Relaxed structures: Hf2Nb2CN2

Films of Hf2Nb2CN2 were cut with (010) or (100) faces. Each has the bulk's composition, and bare surfaces. Indices refer to the conventional cell of the ordered crystal (Imm2). On the tetragonal axes of the simpler crystal in which Nb and Hf aren't told apart, (010) is of the type {100} and (100) is of the type {100}. The in-plane lattice was held at the bulk's, and all atoms relaxed.

Hf2Nb2CN2 (Imm2), relaxed in PBEsol:
{"group": "Imm2", "cell": {"a": 4.413, "b": 4.49, "c": 8.91}, "sites": [["C", "2b", 0, 0.5, 0.7501], ["Hf", "2a", 0, 0, 0.7596], ["Hf", "2b", 0, 0.5, 0.0009], ["N", "2a", 0, 0, 0.9971], ["N", "2b", 0, 0.5, 0.2534], ["Nb", "2a", 0, 0, 0.2369], ["Nb", "2b", 0, 0.5, 0.5021]]}

The (010) surface of Hf2Nb2CN2 (Imm2), 11.2 Å film, relaxed in r2SCAN:
35
Lattice="4.4447 0 0 0 8.9515 0 0 0 21.9804" pbc="T T F"
N 0 2.211 6.364
N 2.222 4.453 6.419
C 0 6.711 6.356
Hf 2.222 2.364 6.558
Nb 0 4.524 6.564
Hf 0 8.95 6.574
Nb 2.222 6.524 6.67
Nb 2.222 0.055 8.689
C 2.222 2.263 8.725
N 0 8.914 8.723
Nb 0 2.172 8.777
Hf 2.222 4.478 8.764
Hf 0 6.74 8.767
N 2.222 6.762 8.764
Hf 0 0.009 10.99
N 0 2.263 10.99
Hf 2.222 2.312 10.99
N 2.222 4.436 10.99
Nb 0 4.504 10.99
Nb 2.222 6.611 10.99
C 0 6.751 10.99
Nb 0 2.172 13.203
Hf 2.222 4.478 13.216
Hf 0 6.74 13.214
N 2.222 6.762 13.216
Nb 2.222 0.055 13.292
C 2.222 2.263 13.256
N 0 8.914 13.258
Nb 2.222 6.524 15.31
Hf 2.222 2.364 15.423
Nb 0 4.524 15.416
Hf 0 8.95 15.407
N 0 2.211 15.617
N 2.222 4.453 15.561
C 0 6.711 15.625

The (010) surface of Hf2Nb2CN2 (Imm2), 11.2 Å film, relaxed in PBEsol:
35
Lattice="4.4127 0 0 0 8.9102 0 0 0 21.9804" pbc="T T F"
N 0 2.209 6.404
C 0 6.677 6.386
N 2.206 4.441 6.455
Hf 0 0 6.597
Hf 2.206 2.354 6.588
Nb 0 4.489 6.593
Nb 2.206 6.497 6.703
Nb 2.206 0.048 8.709
C 2.206 2.247 8.743
N 0 8.885 8.742
Nb 0 2.145 8.792
Hf 2.206 4.456 8.776
Hf 0 6.726 8.778
N 2.206 6.724 8.782
Hf 0 0.01 10.99
N 0 2.256 10.99
Hf 2.206 2.312 10.99
N 2.206 4.428 10.99
Nb 0 4.478 10.99
Nb 2.206 6.573 10.99
C 0 6.71 10.99
Nb 0 2.145 13.189
C 2.206 2.247 13.237
Hf 2.206 4.456 13.204
Hf 0 6.726 13.203
N 2.206 6.724 13.198
N 0 8.885 13.238
Nb 2.206 0.048 13.272
Nb 2.206 6.497 15.277
Hf 0 0 15.383
Hf 2.206 2.354 15.392
Nb 0 4.489 15.388
N 2.206 4.441 15.525
N 0 2.209 15.577
C 0 6.677 15.595

The (100) surface of Hf2Nb2CN2 (Imm2), 11.0 Å film, relaxed in r2SCAN:
35
Lattice="4.5229 0 0 0 8.9515 0 0 0 21.8254" pbc="T T F"
C 0 2.116 6.293
N 2.261 4.442 6.341
N 0 6.737 6.389
Hf 2.261 2.337 6.54
Hf 0 4.486 6.533
Nb 2.261 6.578 6.672
Nb 0 8.924 6.654
Hf 2.261 0.037 8.69
Nb 0 2.216 8.72
N 2.261 2.279 8.68
Nb 2.261 4.482 8.66
C 2.261 6.726 8.733
Hf 0 6.752 8.738
N 0 8.943 8.73
Nb 0 0.057 10.913
C 0 2.267 10.913
Hf 2.261 2.354 10.913
Hf 0 4.501 10.913
N 2.261 4.453 10.913
Nb 2.261 6.604 10.913
N 0 6.78 10.913
Hf 2.261 0.037 13.135
Nb 0 2.216 13.106
N 2.261 2.279 13.145
C 2.261 6.726 13.093
Hf 0 6.752 13.087
N 0 8.943 13.096
Nb 2.261 4.482 13.165
Nb 2.261 6.578 15.154
Nb 0 8.924 15.171
Hf 2.261 2.337 15.285
Hf 0 4.486 15.292
N 0 6.737 15.436
C 0 2.116 15.532
N 2.261 4.442 15.484

The (100) surface of Hf2Nb2CN2 (Imm2), 11.0 Å film, relaxed in PBEsol:
35
Lattice="4.4901 0 0 0 8.9102 0 0 0 21.8254" pbc="T T F"
C 0 2.11 6.336
N 2.245 4.435 6.391
N 0 6.719 6.405
Hf 2.245 2.33 6.574
Hf 0 4.473 6.568
Nb 2.245 6.549 6.687
Nb 0 8.882 6.684
Hf 2.245 0.032 8.709
Nb 0 2.177 8.736
N 2.245 2.274 8.698
Nb 2.245 4.458 8.688
Hf 0 6.731 8.748
C 2.245 6.684 8.74
N 0 8.905 8.746
Nb 0 0.044 10.913
C 0 2.247 10.913
Hf 2.245 2.34 10.913
N 2.245 4.436 10.913
Hf 0 4.479 10.913
Nb 2.245 6.566 10.913
N 0 6.749 10.913
Hf 2.245 0.032 13.116
Nb 0 2.177 13.089
N 2.245 2.274 13.127
Nb 2.245 4.458 13.138
Hf 0 6.731 13.077
C 2.245 6.684 13.086
N 0 8.905 13.079
Nb 2.245 6.549 15.138
Nb 0 8.882 15.142
Hf 2.245 2.33 15.251
Hf 0 4.473 15.258
N 2.245 4.435 15.434
N 0 6.719 15.42
C 0 2.11 15.49
